Relaxed structures: CaVO3

In CaVO3, one V atom in 8 was replaced by Na or Au. All runs used one cell of 40 atoms, in which the atoms and the lattice relaxed.

Na substituting for V in CaVO3 (Pnma), 1 in 8, relaxed in r2SCAN:
40
Lattice="-5.4085 -0.0098 -5.3299 5.3903 -0.0017 -5.3111 0.0035 -7.5905 5.3125" pbc="T T T"
Ca -0.235 -1.922 -7.946
V 2.582 -0.138 -7.939
O 1.087 -0.272 -6.898
O 1.194 -3.467 -6.825
O 3.707 -0.238 -6.576
O -1.576 -3.427 -6.522
O -1.546 -0.303 -6.365
O -0.123 -5.452 -5.752
Ca -3.003 -1.878 -5.393
Ca 2.504 -1.935 -5.417
Na 0.006 -7.568 -5.288
V 0.053 -3.776 -5.299
V -0.137 -0.017 -5.33
O 0.077 -1.911 -4.981
O 1.524 -4.05 -4.164
O -1.196 -4.031 -3.809
O -1.225 -7.203 -3.532
O -2.704 -1.911 -3.055
O 2.829 -1.904 -3.117
V 2.633 -0.126 -2.829
Ca 0.243 -5.661 -2.699
V -2.708 -3.894 -2.676
V 2.756 -3.886 -2.612
Ca -0.244 -1.883 -2.598
O -2.876 -5.635 -2.338
O 2.655 -5.619 -2.248
O 1.305 -0.295 -1.679
O 1.17 -3.532 -1.525
O -1.533 -3.587 -1.193
O -0.088 -5.741 -0.34
Ca -2.512 -5.658 -0.025
V 0.026 -3.803 0.003
Ca 2.999 -5.728 0.073
O 0.031 -2.101 0.392
O 1.631 -7.387 1.026
O 1.531 -4.11 1.127
O -3.611 -7.195 1.208
O -1.017 -7.415 1.534
O -1.186 -4.134 1.513
Ca 0.177 -5.752 2.63

Au substituting for V in CaVO3 (Pnma), 1 in 8, relaxed in r2SCAN:
40
Lattice="-5.4271 0.021 -5.3806 5.3912 -0.0189 -5.3444 0.0466 -7.6606 5.3636" pbc="T T T"
V -2.675 -0.117 -7.963
Ca -0.196 -1.99 -7.936
O 0.928 -0.215 -6.961
O 1.253 -3.448 -6.854
O -1.56 -3.466 -6.576
O 3.482 -0.194 -6.501
O -1.744 -0.271 -6.438
O -0.094 -5.446 -5.882
Ca -2.884 -2.045 -5.351
Ca 2.477 -1.955 -5.389
V 0.025 -3.813 -5.297
O 0.038 -1.91 -5.07
O 1.51 -4.036 -4.152
O 1.658 -7.185 -4.016
O -1.18 -4.05 -3.835
O -1.363 -7.109 -3.634
O -2.641 -1.881 -3.06
O 2.873 -1.886 -3.08
V -2.651 -0.084 -2.77
Ca 0.249 -5.739 -2.688
Ca -0.179 -2.016 -2.716
V -2.756 -3.926 -2.646
V 2.768 -3.927 -2.613
O 2.717 -5.655 -2.301
O -2.831 -5.632 -2.201
O 1.093 -0.233 -1.946
O 1.21 -3.591 -1.491
O -1.467 -3.53 -1.149
O -0.081 -5.763 -0.323
V 0.115 -7.624 -0.034
V -0.012 -3.835 -0.011
Au 0.007 -0.067 -0.011
Ca 2.997 -5.788 0.067
Ca -2.475 -5.72 0.092
O 0.251 -2.183 0.548
O 1.542 -7.431 0.976
O 1.594 -4.229 1.236
O -1.119 -7.453 1.548
O -1.18 -4.136 1.505
Ca 0.238 -5.817 2.577

Au substituting for V in CaVO3 (Pnma), 1 in 8, relaxed in PBEsol:
40
Lattice="-5.4059 0.0195 -5.337 5.3784 -0.0149 -5.3094 0.0387 -7.6042 5.3262" pbc="T T T"
Ca -0.21 -1.961 -7.863
V -2.668 -0.087 -7.912
O 0.951 -0.209 -6.916
O 1.239 -3.432 -6.807
O -1.553 -3.436 -6.505
O -1.702 -0.258 -6.39
O 3.471 -0.205 -6.43
O -0.109 -5.426 -5.863
V 0.015 -3.79 -5.262
Ca -2.898 -1.997 -5.328
Ca 2.462 -1.95 -5.339
O 0.049 -1.895 -5.03
O 1.509 -4.019 -4.133
O 1.658 -7.12 -4.01
O -1.169 -4.032 -3.806
O -1.333 -7.052 -3.619
O -2.628 -1.88 -3.04
O 2.861 -1.884 -3.048
Ca 0.268 -5.696 -2.665
Ca -0.195 -1.992 -2.693
V -2.649 -0.077 -2.736
V -2.743 -3.881 -2.629
V 2.757 -3.879 -2.606
O 2.706 -5.625 -2.284
O -2.828 -5.616 -2.202
O 1.088 -0.255 -1.897
O 1.2 -3.555 -1.487
O -1.472 -3.51 -1.144
O -0.066 -5.715 -0.308
V 0.104 -7.578 -0.025
V -0.002 -3.807 -0.008
Au -0.003 -0.051 -0.007
Ca -2.453 -5.676 0.079
Ca 2.978 -5.744 0.064
O 0.238 -2.143 0.558
O 1.544 -7.382 1.002
O 1.583 -4.182 1.209
O -1.11 -7.406 1.547
O -1.178 -4.103 1.499
Ca 0.247 -5.77 2.544
